Crystal record: Zr2SnSe6 (C2/m)

Zr2SnSe6 was derived from Ti2TeSe6 (C2/m) by replacing Te by Sn, then replacing Ti by Zr.

How was it computed?
Structure relaxed by r2SCAN+rVV10 in the program VASP. Also run on that structure: the hybrid HSE06 (VASP). Relaxed separately: rev-vdW-DF2 (VASP) and BEEF-vdW (VASP).

Computing times, on virtual CPUs of a shared Intel Xeon server
Method | k-points | One run
r2SCAN+rVV10 (VASP) | 9×5×9 | 4 min on 16 CPUs
rev-vdW-DF2 (VASP) | 9×5×9 | 3 min on 8 CPUs
BEEF-vdW (VASP) | 9×5×9 | 3.1 min on 8 CPUs
HSE06 (VASP) | 4×2×4 | 22 min on 16 CPUs
One run is the wall time to compute the 9-atom cell from scratch, at fixed geometry with those k-points, plus any analysis of its bands, orbitals and charges, which differs between methods. Semilocal runs correct the energies, forces and stresses of HSE06 (VASP) for a coarse k-mesh, and a single run's time leaves them out.

BEEF-vdW is a GGA with nonlocal correlation for dispersion forces, fitted with surface chemistry in mind. BEEF-vdW typically makes a semiconductor's gap 0.9 eV too narrow. The HSE06 k-mesh is coarse, which can put its gap about 0.05 eV off.

Where are the atoms?
Monoclinic, C2/m (No. 12), with a = 16.924 Å, b = 3.800 Å, c = 7.694 Å, β = 104.1°
Zr 4i (0.6738, 0, 0.325)
Se 4i (0.1685, 0, 0.079), 4i (0.1646, 0, 0.572), 4i (0.5045, 0, 0.250)
Sn 2a (0, 0, 0)

Zr has 6 Se at 2.66 to 2.78 Å; Sn has 6 Se at 2.69 to 2.77 Å.

What does the calculation predict?
Property | Method and value
Band gap (eV) | r2SCAN+rVV10 gives 0.58, HSE06 gives 0.97, rev-vdW-DF2 gives 0.21, BEEF-vdW gives 0.45
Formation energy (eV/atom) | r2SCAN+rVV10 gives −1.156, rev-vdW-DF2 gives −0.982, BEEF-vdW gives −0.975
Volume per atom (Å³) | r2SCAN+rVV10 gives 26.67, rev-vdW-DF2 gives 26.48, BEEF-vdW gives 29.27
Harmonic-mean hole mass (m_e) | r2SCAN+rVV10 gives 0.46, HSE06 gives 0.42

In r2SCAN+rVV10 the gap is indirect; the valence edge is mainly Se p; the conduction edge is mainly Zr d and Se p.